Relaxed structures: TiWN2

In TiWN2, every Ti atom was replaced by V, Zr, Mo or Hf. Each began in the structure of TiWN2, and the atoms and the lattice relaxed within its symmetry.

TiWN2 (P4/mmm), unstable to distortion according to a learned potential, relaxed in PBE (VASP):
{"group": "P4/mmm", "cell": {"a": 3.047, "c": 4.281}, "sites": [["N", "1b", 0, 0, 0.5], ["N", "1c", 0.5, 0.5, 0], ["Ti", "1d", 0.5, 0.5, 0.5], ["W", "1a", 0, 0, 0]]}

ZrWN2 (P4/mmm), unstable to distortion according to a learned potential, relaxed in PBE (VASP):
{"group": "P4/mmm", "cell": {"a": 3.159, "c": 4.464}, "sites": [["N", "1b", 0, 0, 0.5], ["N", "1c", 0.5, 0.5, 0], ["W", "1a", 0, 0, 0], ["Zr", "1d", 0.5, 0.5, 0.5]]}

VWN2 (P4/mmm), held on the lattice of TiWN2, spin-polarized, relaxed in PBE (VASP):
{"group": "P4/mmm", "cell": {"a": 3.047, "c": 4.281}, "sites": [["N", "1b", 0, 0, 0.5], ["N", "1c", 0.5, 0.5, 0], ["V", "1d", 0.5, 0.5, 0.5], ["W", "1a", 0, 0, 0]]}
